Hf4NbC5 (I4/m)

The starting structure is a calculated one from the Alexandria database (agm003660399).

The geometry is from r2SCAN (our DFT code, 500 eV cutoff) under symmetry constraints. Single-point runs followed with RPA@r2SCAN (VASP). Values from PBEsol (our DFT code) and the machine-learned potential SevenNet-l3i5 follow a separate relaxation.

Computing times, on virtual CPUs of a shared Intel Xeon server
Method | k-points | One run
r2SCAN (our DFT code) | 8×8×8 | 2 min on 1 CPU
r2SCAN (VASP) | 8×8×8 | not given
PBEsol (our DFT code) | 8×8×8 | 69 s on 1 CPU
OFR2 (VASP) | 8×8×8 | not given
r2SCAN+SOC (our DFT code) | 8×8×8 | 3.6 min on 2 CPUs
HISS (our DFT code) | 8×8×8 | 2.2 min on 12 CPUs
HSE06 (our DFT code) | 8×8×8 | 1.7 min on 12 CPUs
RPA@r2SCAN (VASP) | n/a | not given
SevenNet-l3i5 | n/a | under 1 s on 1 CPU
PBEsol+DMFT (w2dynamics) | 8×8×8 | not given
One run is the wall time to compute the 10-atom cell from scratch, at fixed geometry with those k-points, plus any analysis of its bands, orbitals and charges, which differs between methods. The RPA's time for a cell covers about twenty starts of its program, on the primitive cell and several k-meshes, which count as one run. DMFT's k-points and times are for primitive cells, which can have fewer atoms, and one run covers its bands and all the iterations of its loop.

The formation energy's elemental references include diamond-cubic C. The RPA's numerical error is about 5 meV per atom in a crystal with a clear gap and 15 in one without, or at times three times that, so it doesn't resolve smaller differences. The density of states is a broadened average over interpolated bands, and can be 20% or more from the value at the Fermi level itself.

{"space_group": "I4/m (No. 87)", "abc_angstrom": [7.278, 7.278, 4.607], "angles": [90, 90, 90], "sites": [["C", "2b", 0, 0, 0.5], ["C", "8h", 0.2964, 0.0992, 0], ["Nb", "2a", 0, 0, 0], ["Hf", "8h", 0.2004, 0.4004, 0]]}

Formation energy (eV/atom): r2SCAN gives −1.068, PBEsol gives −0.947, RPA@r2SCAN gives −0.989, SevenNet-l3i5 gives −0.936
Volume per atom (Å³): r2SCAN gives 12.20, PBEsol gives 11.94, SevenNet-l3i5 gives 12.29
Bulk modulus (GPa): SevenNet-l3i5 gives 254
Density of states at E_F (states/eV per atom): r2SCAN gives 0.18, PBEsol gives 0.20

It has no band gap in r2SCAN, and the states at the Fermi level are mainly C p, Hf d and Nb d. It has none in HISS or HSE06 either. Dynamical mean-field theory (PBEsol+DMFT in w2dynamics; U = 3 eV and J = 0.48 eV on Nb d) describes the paramagnet at 600 K. Such results depend on U and J. The paramagnet is a Fermi liquid. It has a mass enhancement of 1.0 and no large unscreened d moment.

At 0 K, SevenNet-l3i5 finds no imaginary vibration in a supercell of 80 atoms.